Tetragonal Ba4HfSnZr2O12 from first principles

Ba4HfSnZr2O12 was modelled from Ba2HfTiO6 (Pmm2; itself made from BaTiO3 by substitution) by replacing 50% of the Hf by Sn in an ordered pattern, then replacing Ti by Zr.

VASP relaxed the cell in PBEsol, with PBE PAW potentials (O, Zr_sv, Sn_d, Ba_sv, Hf_pv), a 520 eV cutoff, Gaussian smearing of 0.1 eV. A copy was also relaxed with the machine-learned potential MACE-MPA-0.

Computing times, on virtual CPUs of a shared server
Method | k-points | One run
PBEsol (VASP) | 6×6×4 | 2.9 min on 12 CPUs
MACE-MPA-0 | n/a | under 1 s on 1 CPU
One run is the wall time to compute the 20-atom cell from scratch, at fixed geometry with those k-points, plus any analysis of its bands, orbitals and charges, which differs between methods.

Property | Method and value
Band gap (eV) | PBEsol gives 3.32
Formation energy (eV/atom) | PBEsol gives −3.160, MACE-MPA-0 gives −3.162
Volume per atom (Å³) | PBEsol gives 14.47, MACE-MPA-0 gives 15.09
Bulk modulus (GPa) | MACE-MPA-0 gives 147

In PBEsol the gap is direct; the valence edge is mainly O p; the conduction edge is mainly Zr d.

At 0 K, MACE-MPA-0 finds it unstable, with imaginary vibration at the zone centre (down to 30i cm⁻¹).

The crystal is tetragonal (P4/mmm). Its primitive cell in extended XYZ format, in Å:
20
Lattice="-4.168 0 -4.168 4.168 0 -4.168 0 -8.3287 0" pbc="T T T"
O 0 -6.259 -8.036
O 0 -6.261 -3.868
O -2.078 0 -3.868
O 2.078 0 -3.868
O 0 0 -5.946
O 0 0 -1.79
O 0 -2.07 -8.036
O 0 -2.068 -3.868
O -2.085 -4.164 -3.868
O 2.085 -4.164 -3.868
O 0 -4.164 -5.953
O 0 -4.164 -1.783
Zr 0 -4.164 -8.036
Zr 0 -4.164 -3.868
Ba 2.084 -6.258 -5.952
Ba -2.084 -6.258 -5.952
Ba 2.084 -2.07 -5.952
Ba -2.084 -2.07 -5.952
Sn 0 0 -8.036
Hf 0 0 -3.868